Relaxed structures: Ga6AlN7

One point defect at a time was put into Ga6AlN7: N vacancy (site 1 of 7); Ga-on-N antisite (site 2 of 7). The perfect cell has 28 atoms. Its lattice was held, and the atoms relaxed.

Ga6AlN7 (Cm), relaxed in r2SCAN+D3(BJ)-ATM:
{"group": "Cm", "cell": {"a": 13.772, "b": 3.161, "c": 7.742, "beta": 111.97}, "sites": [["Al", "2a", 0.143, 0, 0.4284], ["Ga", "2a", 0.0006, 0, 0.0003], ["Ga", "2a", 0.0715, 0.5, 0.7119], ["Ga", "2a", 0.2143, 0.5, 0.1454], ["Ga", "2a", 0.285, 0, 0.857], ["Ga", "2a", 0.3555, 0.5, 0.5709], ["Ga", "2a", 0.43, 0, 0.2861], ["N", "2a", 0.0039, 0, 0.2539], ["N", "2a", 0.072, 0.5, 0.9628], ["N", "2a", 0.1428, 0, 0.672], ["N", "2a", 0.2103, 0.5, 0.3949], ["N", "2a", 0.2862, 0, 0.1087], ["N", "2a", 0.3573, 0.5, 0.8228], ["N", "2a", 0.4275, 0, 0.535]]}

A neutral N vacancy (site 1 of 7) in Ga6AlN7 (Cm), 28-atom cell, relaxed in r2SCAN:
27
Lattice="0 -6.3349 0 -6.9019 -1.5837 -0.0011 2.9049 -3.1675 -7.1958" pbc="T T T"
Ga -3.935 -11.053 -7.19
N -0.386 -7.934 -6.424
N -0.378 -4.745 -6.417
Ga -1.533 -9.51 -6.196
Ga -1.464 -6.339 -6.146
N -4.688 -7.925 -5.381
N -4.683 -4.75 -5.373
Ga 1.095 -7.927 -5.146
Ga 1.104 -4.748 -5.144
N -2.242 -6.336 -4.351
N -2.256 -3.167 -4.363
Al -3.275 -7.913 -4.118
Al -3.271 -4.756 -4.117
N 0.35 -7.919 -3.351
N 0.353 -4.75 -3.332
Ga -0.745 -6.336 -3.082
Ga -0.748 -3.165 -3.092
N -3.975 -7.912 -2.351
N -3.974 -4.749 -2.356
Ga -5.076 -3.164 -2.078
Ga -5.092 -6.327 -2.029
N -1.432 -6.326 -1.261
N -1.442 -3.173 -1.271
Ga -2.547 -4.753 -1.026
Ga -2.538 -1.579 -1.019
N -5.789 -3.168 -0.271
Ga -6.847 -4.783 -0.009

A neutral N vacancy (site 1 of 7) in Ga6AlN7 (Cm), 28-atom cell, relaxed in PBEsol:
27
Lattice="0 -6.3385 0 -6.9017 -1.5846 -0.0012 2.9047 -3.1692 -7.1963" pbc="T T T"
Ga -3.934 -11.056 -7.195
N -0.385 -7.936 -6.425
N -0.379 -4.746 -6.417
Ga -1.533 -9.512 -6.199
Ga -1.464 -6.341 -6.148
N -4.691 -7.929 -5.383
N -4.684 -4.751 -5.378
Ga 1.094 -7.931 -5.147
Ga 1.105 -4.749 -5.145
N -2.239 -6.339 -4.351
N -2.254 -3.169 -4.366
Al -3.275 -7.918 -4.117
Al -3.271 -4.759 -4.116
N 0.35 -7.923 -3.352
N 0.354 -4.752 -3.33
Ga -0.745 -6.34 -3.083
Ga -0.747 -3.167 -3.094
N -3.979 -4.754 -2.351
N -3.976 -7.917 -2.346
Ga -5.077 -3.167 -2.077
Ga -5.094 -6.335 -2.022
N -1.432 -6.329 -1.263
N -1.44 -3.176 -1.272
Ga -2.547 -4.755 -1.027
Ga -2.536 -1.581 -1.017
N -5.79 -3.17 -0.271
Ga -6.845 -4.788 -0.008

A neutral N vacancy (site 1 of 7) in Ga6AlN7 (Cm), 28-atom cell, relaxed in r2SCAN+D3(BJ)-ATM:
27
Lattice="0 -6.3226 0 -6.8859 -1.5806 -0.0012 2.898 -3.1613 -7.1796" pbc="T T T"
Ga -3.922 -11.029 -7.17
N -0.388 -7.922 -6.41
N -0.377 -4.737 -6.402
Ga -1.536 -9.496 -6.188
Ga -1.46 -6.328 -6.132
N -4.677 -7.912 -5.372
N -4.673 -4.742 -5.359
Ga 1.091 -7.913 -5.135
Ga 1.102 -4.74 -5.133
N -2.252 -3.16 -4.355
N -2.237 -6.323 -4.34
Al -3.269 -7.897 -4.108
Al -3.263 -4.746 -4.107
N 0.349 -7.903 -3.344
N 0.353 -4.741 -3.323
Ga -0.743 -6.324 -3.075
Ga -0.746 -3.159 -3.088
N -3.964 -4.738 -2.35
N -3.966 -7.892 -2.344
Ga -5.064 -3.156 -2.073
Ga -5.082 -6.31 -2.017
N -1.425 -6.312 -1.256
N -1.439 -3.166 -1.27
Ga -2.541 -4.743 -1.023
Ga -2.53 -1.575 -1.016
N -5.776 -3.162 -0.271
Ga -6.829 -4.777 -0.013

A neutral Ga-on-N antisite (site 2 of 7) in Ga6AlN7 (Cm), 28-atom cell, spin-polarized, relaxed in r2SCAN:
28
Lattice="0 -6.3349 0 -6.9019 -1.5837 -0.0011 2.9049 -3.1675 -7.1958" pbc="T T T"
N -0.395 -7.919 -6.409
Ga -0.306 -4.761 -6.411
Ga -1.699 -9.363 -6.093
Ga -1.718 -6.471 -6.105
N -4.588 -7.998 -5.354
N -4.554 -4.668 -5.342
Ga 1.108 -7.926 -5.14
Ga 1.432 -4.738 -5.013
N -2.304 -6.375 -4.256
N -2.241 -3.133 -4.244
Al -3.22 -4.722 -4.05
Al -3.285 -7.953 -4.043
N 0.371 -7.916 -3.362
N 0.447 -4.754 -3.346
Ga -0.682 -6.304 -3.161
Ga -0.66 -3.199 -3.148
N -4.032 -7.925 -2.349
N -4.004 -4.748 -2.334
Ga -5.066 -6.33 -2.005
Ga -5.099 -3.177 -2.044
N -1.4 -6.265 -1.37
N -1.454 -3.233 -1.396
Ga -2.389 -1.571 -1.31
Ga -2.583 -4.758 -1.038
N -5.908 -6.286 -0.288
N -5.942 -3.212 -0.303
Ga -0.02 -6.324 -0.01
Ga -0.127 -3.174 -0.037

A neutral Ga-on-N antisite (site 2 of 7) in Ga6AlN7 (Cm), 28-atom cell, spin-polarized, relaxed in PBEsol:
28
Lattice="0 -6.3385 0 -6.9017 -1.5846 -0.0012 2.9047 -3.1692 -7.1963" pbc="T T T"
N -0.395 -7.924 -6.41
Ga -0.294 -4.765 -6.411
Ga -1.703 -9.366 -6.093
Ga -1.721 -6.478 -6.106
N -4.59 -8.004 -5.359
N -4.554 -4.668 -5.344
Ga 1.106 -7.93 -5.14
Ga 1.437 -4.74 -5.001
N -2.3 -6.378 -4.257
N -2.234 -3.135 -4.243
Al -3.216 -4.725 -4.051
Al -3.285 -7.958 -4.045
N 0.372 -7.92 -3.361
N 0.449 -4.758 -3.34
Ga -0.679 -6.308 -3.163
Ga -0.656 -3.201 -3.148
N -4.039 -7.929 -2.351
N -4.006 -4.752 -2.334
Ga -5.064 -6.333 -2
Ga -5.098 -3.179 -2.045
N -1.401 -6.268 -1.372
N -1.458 -3.235 -1.4
Ga -2.394 -1.571 -1.319
Ga -2.584 -4.761 -1.038
N -5.911 -6.29 -0.286
N -5.943 -3.214 -0.304
Ga -0.023 -6.329 -0.011
Ga -0.132 -3.174 -0.039

A neutral Ga-on-N antisite (site 2 of 7) in Ga6AlN7 (Cm), 28-atom cell, spin-polarized, relaxed in r2SCAN+D3(BJ)-ATM:
28
Lattice="0 -6.3226 0 -6.8859 -1.5806 -0.0012 2.898 -3.1613 -7.1796" pbc="T T T"
N -0.395 -7.903 -6.394
Ga -0.304 -4.752 -6.396
Ga -1.696 -9.345 -6.079
Ga -1.715 -6.458 -6.091
N -4.577 -7.983 -5.342
N -4.543 -4.658 -5.33
Ga 1.105 -7.91 -5.129
Ga 1.43 -4.729 -5.003
N -2.299 -6.363 -4.246
N -2.235 -3.126 -4.234
Al -3.277 -7.938 -4.033
Al -3.212 -4.713 -4.041
N 0.37 -7.9 -3.354
N 0.447 -4.746 -3.34
Ga -0.68 -6.292 -3.155
Ga -0.657 -3.193 -3.141
N -4.023 -7.91 -2.343
N -3.995 -4.739 -2.329
Ga -5.053 -6.318 -2.001
Ga -5.087 -3.171 -2.039
N -1.396 -6.252 -1.368
N -1.451 -3.228 -1.394
Ga -2.383 -1.568 -1.307
Ga -2.577 -4.749 -1.035
N -5.895 -6.274 -0.288
N -5.929 -3.206 -0.302
Ga -0.02 -6.311 -0.011
Ga -0.128 -3.168 -0.037
